Relaxed structures: InGa2As2Sb

In InGa2As2Sb, every As atom was replaced by N or P. Each began in the structure of InGa2As2Sb, and the atoms and the lattice relaxed within its symmetry.

InGa2As2Sb (Cm), relaxed in SG4 (VASP):
{"group": "Cm", "cell": {"a": 18.382, "b": 4.2, "c": 8.441, "beta": 103.55}, "sites": [["As", "2a", 0.0772, 0.5, 0.5558], ["As", "2a", 0.2476, 0, 0.8789], ["As", "2a", 0.418, 0.5, 0.2043], ["As", "2a", 0.4234, 0.5, 0.7119], ["Ga", "2a", 0.1688, 0.5, 0.8296], ["Ga", "2a", 0.3388, 0, 0.1516], ["Ga", "2a", 0.4938, 0.5, 0.9951], ["Ga", "2a", 0.4988, 0.5, 0.5016], ["In", "2a", 0.1599, 0.5, 0.3448], ["In", "2a", 0.3383, 0, 0.681], ["Sb", "2a", 0.0785, 0.5, 0.0294], ["Sb", "2a", 0.2569, 0, 0.3661]]}

InGa2As2Sb (Cm), relaxed in r2SCAN+rVV10+SOC (our DFT code):
{"group": "Cm", "cell": {"a": 18.378, "b": 4.201, "c": 8.439, "beta": 103.57}, "sites": [["As", "2a", 0.0767, 0, 0.2878], ["As", "2a", 0.082, 0, 0.7962], ["As", "2a", 0.2524, 0.5, 0.1211], ["As", "2a", 0.4225, 0, 0.4452], ["Ga", "2a", 0.0012, 0, 0.4978], ["Ga", "2a", 0.006, 0, 0.0052], ["Ga", "2a", 0.1615, 0.5, 0.8474], ["Ga", "2a", 0.3315, 0, 0.1704], ["In", "2a", 0.1616, 0.5, 0.319], ["In", "2a", 0.3397, 0, 0.656], ["Sb", "2a", 0.2432, 0.5, 0.6332], ["Sb", "2a", 0.4217, 0, 0.9707]]}

InGa2N2Sb (Cm), relaxed in r2SCAN (our DFT code):
{"group": "Cm", "cell": {"a": 16.124, "b": 3.266, "c": 8.78, "beta": 96.93}, "sites": [["Ga", "2a", 0.0344, 0, 0.0511], ["Ga", "2a", 0.175, 0.5, 0.946], ["Ga", "2a", 0.3069, 0, 0.1774], ["Ga", "2a", 0.4616, 0.5, 0.3489], ["In", "2a", 0.1532, 0.5, 0.3366], ["In", "2a", 0.3984, 0, 0.6084], ["N", "2a", 0.0666, 0, 0.2724], ["N", "2a", 0.1185, 0, 0.9254], ["N", "2a", 0.2416, 0.5, 0.1576], ["N", "2a", 0.3996, 0, 0.3385], ["Sb", "2a", 0.2386, 0.5, 0.6409], ["Sb", "2a", 0.4056, 0, 0.947]]}

InGa2N2Sb (Cm), relaxed in PBEsol (our DFT code):
{"group": "Cm", "cell": {"a": 16.138, "b": 3.25, "c": 8.742, "beta": 97.73}, "sites": [["Ga", "2a", 0.0341, 0, 0.049], ["Ga", "2a", 0.1742, 0.5, 0.944], ["Ga", "2a", 0.3061, 0, 0.1789], ["Ga", "2a", 0.4625, 0.5, 0.343], ["In", "2a", 0.1545, 0.5, 0.3393], ["In", "2a", 0.3998, 0, 0.6108], ["N", "2a", 0.0678, 0, 0.2721], ["N", "2a", 0.1162, 0, 0.9198], ["N", "2a", 0.2406, 0.5, 0.1587], ["N", "2a", 0.4006, 0, 0.3408], ["Sb", "2a", 0.241, 0.5, 0.6462], ["Sb", "2a", 0.4026, 0, 0.9476]]}

InGa2N2Sb (Cm), relaxed in SG4 (VASP):
{"group": "Cm", "cell": {"a": 16.118, "b": 3.24, "c": 8.709, "beta": 97.92}, "sites": [["Ga", "2a", 0.0345, 0, 0.0487], ["Ga", "2a", 0.1739, 0.5, 0.9424], ["Ga", "2a", 0.3048, 0, 0.1797], ["Ga", "2a", 0.4618, 0.5, 0.3402], ["In", "2a", 0.1546, 0.5, 0.3413], ["In", "2a", 0.4028, 0, 0.6123], ["N", "2a", 0.0676, 0, 0.2725], ["N", "2a", 0.1155, 0, 0.9173], ["N", "2a", 0.2396, 0.5, 0.1588], ["N", "2a", 0.4001, 0, 0.3405], ["Sb", "2a", 0.2433, 0.5, 0.6484], ["Sb", "2a", 0.4015, 0, 0.948]]}

InGa2N2Sb (Cm), relaxed in r2SCAN+rVV10+SOC (our DFT code):
{"group": "Cm", "cell": {"a": 16.078, "b": 3.258, "c": 8.633, "beta": 96.76}, "sites": [["Ga", "2a", 0.0347, 0, 0.0511], ["Ga", "2a", 0.1744, 0.5, 0.9386], ["Ga", "2a", 0.305, 0, 0.1778], ["Ga", "2a", 0.4615, 0.5, 0.3565], ["In", "2a", 0.1524, 0.5, 0.3383], ["In", "2a", 0.4023, 0, 0.6108], ["N", "2a", 0.0662, 0, 0.2749], ["N", "2a", 0.1172, 0, 0.9195], ["N", "2a", 0.2399, 0.5, 0.1554], ["N", "2a", 0.3983, 0, 0.3378], ["Sb", "2a", 0.2417, 0.5, 0.6417], ["Sb", "2a", 0.4063, 0, 0.9477]]}

InGa2N2Sb (Cm), relaxed in HSE06 (our DFT code):
{"group": "Cm", "cell": {"a": 16.116, "b": 3.254, "c": 8.944, "beta": 98.38}, "sites": [["Ga", "2a", 0.0326, 0, 0.0473], ["Ga", "2a", 0.1743, 0.5, 0.9566], ["Ga", "2a", 0.3093, 0, 0.1812], ["Ga", "2a", 0.4636, 0.5, 0.3359], ["In", "2a", 0.155, 0.5, 0.3349], ["In", "2a", 0.3954, 0, 0.608], ["N", "2a", 0.0682, 0, 0.266], ["N", "2a", 0.1184, 0, 0.9293], ["N", "2a", 0.2433, 0.5, 0.1627], ["N", "2a", 0.4037, 0, 0.3434], ["Sb", "2a", 0.2356, 0.5, 0.6385], ["Sb", "2a", 0.4006, 0, 0.9463]]}

InGa2P2Sb (Cm), relaxed in r2SCAN (our DFT code):
{"group": "Cm", "cell": {"a": 18.045, "b": 4.113, "c": 8.283, "beta": 103.74}, "sites": [["Ga", "2a", 0.171, 0.5, 0.8267], ["Ga", "2a", 0.3396, 0, 0.1475], ["Ga", "2a", 0.491, 0.5, 0.9929], ["Ga", "2a", 0.4985, 0.5, 0.506], ["In", "2a", 0.1572, 0.5, 0.3503], ["In", "2a", 0.3407, 0, 0.6836], ["P", "2a", 0.0762, 0.5, 0.5584], ["P", "2a", 0.2493, 0, 0.8762], ["P", "2a", 0.4178, 0.5, 0.2022], ["P", "2a", 0.4234, 0.5, 0.7127], ["Sb", "2a", 0.0785, 0.5, 0.0279], ["Sb", "2a", 0.257, 0, 0.3658]]}

InGa2P2Sb (Cm), relaxed in PBEsol (our DFT code):
{"group": "Cm", "cell": {"a": 17.992, "b": 4.091, "c": 8.252, "beta": 103.71}, "sites": [["Ga", "2a", 0.0016, 0, 0.4947], ["Ga", "2a", 0.0094, 0, 0.0067], ["Ga", "2a", 0.16, 0.5, 0.8536], ["Ga", "2a", 0.3283, 0, 0.1738], ["In", "2a", 0.1595, 0.5, 0.3167], ["In", "2a", 0.3436, 0, 0.649], ["P", "2a", 0.0766, 0, 0.2874], ["P", "2a", 0.0821, 0, 0.7967], ["P", "2a", 0.2505, 0.5, 0.124], ["P", "2a", 0.4241, 0, 0.4402], ["Sb", "2a", 0.2431, 0.5, 0.635], ["Sb", "2a", 0.4211, 0, 0.9723]]}

InGa2P2Sb (Cm), relaxed in SG4 (VASP):
{"group": "Cm", "cell": {"a": 17.96, "b": 4.08, "c": 8.239, "beta": 103.81}, "sites": [["Ga", "2a", 0.0019, 0, 0.4948], ["Ga", "2a", 0.0095, 0, 0.0067], ["Ga", "2a", 0.1597, 0.5, 0.8549], ["Ga", "2a", 0.328, 0, 0.1736], ["In", "2a", 0.1595, 0.5, 0.3169], ["In", "2a", 0.344, 0, 0.647], ["P", "2a", 0.0764, 0, 0.2877], ["P", "2a", 0.082, 0, 0.7967], ["P", "2a", 0.2506, 0.5, 0.1245], ["P", "2a", 0.4246, 0, 0.4389], ["Sb", "2a", 0.243, 0.5, 0.6364], ["Sb", "2a", 0.4208, 0, 0.9719]]}

InGa2P2Sb (Cm), relaxed in r2SCAN+rVV10+SOC (our DFT code):
{"group": "Cm", "cell": {"a": 17.976, "b": 4.095, "c": 8.251, "beta": 103.81}, "sites": [["Ga", "2a", 0.1711, 0.5, 0.8266], ["Ga", "2a", 0.3397, 0, 0.1471], ["Ga", "2a", 0.491, 0.5, 0.9931], ["Ga", "2a", 0.4983, 0.5, 0.5054], ["In", "2a", 0.1571, 0.5, 0.3511], ["In", "2a", 0.3406, 0, 0.6836], ["P", "2a", 0.0759, 0.5, 0.5588], ["P", "2a", 0.2492, 0, 0.8759], ["P", "2a", 0.4179, 0.5, 0.2025], ["P", "2a", 0.4235, 0.5, 0.7125], ["Sb", "2a", 0.0787, 0.5, 0.0281], ["Sb", "2a", 0.257, 0, 0.3652]]}

InGa2P2Sb (Cm), relaxed in HSE06 (our DFT code):
{"group": "Cm", "cell": {"a": 18.048, "b": 4.117, "c": 8.284, "beta": 103.74}, "sites": [["Ga", "2a", 0.1712, 0.5, 0.8264], ["Ga", "2a", 0.3395, 0, 0.1484], ["Ga", "2a", 0.491, 0.5, 0.9932], ["Ga", "2a", 0.4986, 0.5, 0.5057], ["In", "2a", 0.1573, 0.5, 0.3496], ["In", "2a", 0.3407, 0, 0.6834], ["P", "2a", 0.0763, 0.5, 0.5577], ["P", "2a", 0.2495, 0, 0.8762], ["P", "2a", 0.4178, 0.5, 0.2031], ["P", "2a", 0.4232, 0.5, 0.7124], ["Sb", "2a", 0.0785, 0.5, 0.0276], ["Sb", "2a", 0.2566, 0, 0.3664]]}

InGa2P2Sb (Cm), relaxed in LDA (SIESTA):
{"group": "Cm", "cell": {"a": 17.917, "b": 4.079, "c": 8.219, "beta": 103.66}, "sites": [["Ga", "2a", 0.0017, 0, 0.4954], ["Ga", "2a", 0.0092, 0, 0.0068], ["Ga", "2a", 0.1602, 0.5, 0.8533], ["Ga", "2a", 0.3286, 0, 0.1739], ["In", "2a", 0.1595, 0.5, 0.3162], ["In", "2a", 0.3431, 0, 0.6493], ["P", "2a", 0.0767, 0, 0.2875], ["P", "2a", 0.0822, 0, 0.7969], ["P", "2a", 0.2507, 0.5, 0.1238], ["P", "2a", 0.4241, 0, 0.4409], ["Sb", "2a", 0.2429, 0.5, 0.6342], ["Sb", "2a", 0.4211, 0, 0.972]]}

InGa2P2Sb (Cm), held on the lattice of InGa2As2Sb, relaxed in r2SCAN (our DFT code):
{"group": "Cm", "cell": {"a": 18.436, "b": 4.224, "c": 8.483, "beta": 103.54}, "sites": [["Ga", "2a", 0.0005, 0, 0.4909], ["Ga", "2a", 0.0092, 0, 0.0078], ["Ga", "2a", 0.1611, 0.5, 0.8523], ["Ga", "2a", 0.3294, 0, 0.173], ["In", "2a", 0.1591, 0.5, 0.3167], ["In", "2a", 0.3422, 0, 0.6525], ["P", "2a", 0.0769, 0, 0.2861], ["P", "2a", 0.0829, 0, 0.7997], ["P", "2a", 0.2503, 0.5, 0.1237], ["P", "2a", 0.4226, 0, 0.4429], ["Sb", "2a", 0.2434, 0.5, 0.6324], ["Sb", "2a", 0.4224, 0, 0.972]]}

InGa2P2Sb (Cm), held on the lattice of InGa2As2Sb, relaxed in PBEsol (our DFT code):
{"group": "Cm", "cell": {"a": 18.366, "b": 4.211, "c": 8.46, "beta": 103.53}, "sites": [["Ga", "2a", 0.0006, 0, 0.4919], ["Ga", "2a", 0.0096, 0, 0.0074], ["Ga", "2a", 0.1608, 0.5, 0.853], ["Ga", "2a", 0.3288, 0, 0.1736], ["In", "2a", 0.1591, 0.5, 0.3165], ["In", "2a", 0.3429, 0, 0.652], ["P", "2a", 0.077, 0, 0.2863], ["P", "2a", 0.0828, 0, 0.7986], ["P", "2a", 0.2502, 0.5, 0.1237], ["P", "2a", 0.4229, 0, 0.4421], ["Sb", "2a", 0.2433, 0.5, 0.6327], ["Sb", "2a", 0.4221, 0, 0.9723]]}

InGa2P2Sb (Cm), held on the lattice of InGa2As2Sb, relaxed in SG4 (VASP):
{"group": "Cm", "cell": {"a": 18.346, "b": 4.204, "c": 8.452, "beta": 103.59}, "sites": [["Ga", "2a", 0.0007, 0, 0.492], ["Ga", "2a", 0.0098, 0, 0.0074], ["Ga", "2a", 0.1605, 0.5, 0.8537], ["Ga", "2a", 0.3286, 0, 0.1737], ["In", "2a", 0.159, 0.5, 0.3163], ["In", "2a", 0.3432, 0, 0.6511], ["P", "2a", 0.0768, 0, 0.2865], ["P", "2a", 0.0827, 0, 0.7985], ["P", "2a", 0.2502, 0.5, 0.1239], ["P", "2a", 0.4232, 0, 0.4413], ["Sb", "2a", 0.2432, 0.5, 0.6332], ["Sb", "2a", 0.422, 0, 0.9724]]}

InGa2P2Sb (Cm), held on the lattice of InGa2As2Sb, relaxed in r2SCAN+rVV10+SOC (our DFT code):
{"group": "Cm", "cell": {"a": 18.354, "b": 4.204, "c": 8.446, "beta": 103.6}, "sites": [["Ga", "2a", 0.1708, 0.5, 0.8268], ["Ga", "2a", 0.339, 0, 0.1477], ["Ga", "2a", 0.4908, 0.5, 0.9924], ["Ga", "2a", 0.4992, 0.5, 0.5082], ["In", "2a", 0.1577, 0.5, 0.3481], ["In", "2a", 0.3408, 0, 0.6834], ["P", "2a", 0.0771, 0.5, 0.5573], ["P", "2a", 0.2496, 0, 0.8762], ["P", "2a", 0.4173, 0.5, 0.2009], ["P", "2a", 0.4231, 0.5, 0.7136], ["Sb", "2a", 0.0778, 0.5, 0.028], ["Sb", "2a", 0.2567, 0, 0.3673]]}

InGa2P2Sb (Cm), held on the lattice of InGa2As2Sb, relaxed in HSE06 (our DFT code):
{"group": "Cm", "cell": {"a": 18.457, "b": 4.228, "c": 8.489, "beta": 103.54}, "sites": [["Ga", "2a", 0.0005, 0, 0.4914], ["Ga", "2a", 0.0092, 0, 0.0075], ["Ga", "2a", 0.1612, 0.5, 0.8513], ["Ga", "2a", 0.3293, 0, 0.1732], ["In", "2a", 0.1592, 0.5, 0.317], ["In", "2a", 0.342, 0, 0.653], ["P", "2a", 0.0772, 0, 0.2865], ["P", "2a", 0.0828, 0, 0.7987], ["P", "2a", 0.25, 0.5, 0.1237], ["P", "2a", 0.4225, 0, 0.4438], ["Sb", "2a", 0.2438, 0.5, 0.6318], ["Sb", "2a", 0.4223, 0, 0.9721]]}
